Relaxed structures: HgZnBiI

In HgZnBiI, every I atom was replaced by Cl or Br. Each began in the structure of HgZnBiI, and the atoms and the lattice relaxed within its symmetry.

HgZnBiI (P3m1), relaxed in PBE (ABINIT):
{"group": "P3m1", "cell": {"a": 4.721, "c": 7.793}, "sites": [["Bi", "1c", "2/3", "1/3", 0.9151], ["Hg", "1c", "2/3", "1/3", 0.5535], ["I", "1b", "1/3", "2/3", 0.3337], ["Zn", "1b", "1/3", "2/3", 0.9477]]}

HgZnBiBr (P3m1), relaxed in PBE (ABINIT):
{"group": "P3m1", "cell": {"a": 4.692, "c": 7.439}, "sites": [["Bi", "1c", "2/3", "1/3", 0.9185], ["Br", "1b", "1/3", "2/3", 0.3277], ["Hg", "1c", "2/3", "1/3", 0.5399], ["Zn", "1b", "1/3", "2/3", 0.9639]]}

HgZnBiBr (P3m1), held on the lattice of HgZnBiI, relaxed in PBE (ABINIT) (doubtful):
{"group": "P3m1", "cell": {"a": 4.723, "c": 7.798}, "sites": [["Bi", "1c", "2/3", "1/3", 0.9127], ["Br", "1b", "1/3", "2/3", 0.3202], ["Hg", "1c", "2/3", "1/3", 0.5458], ["Zn", "1b", "1/3", "2/3", 0.9713]]}
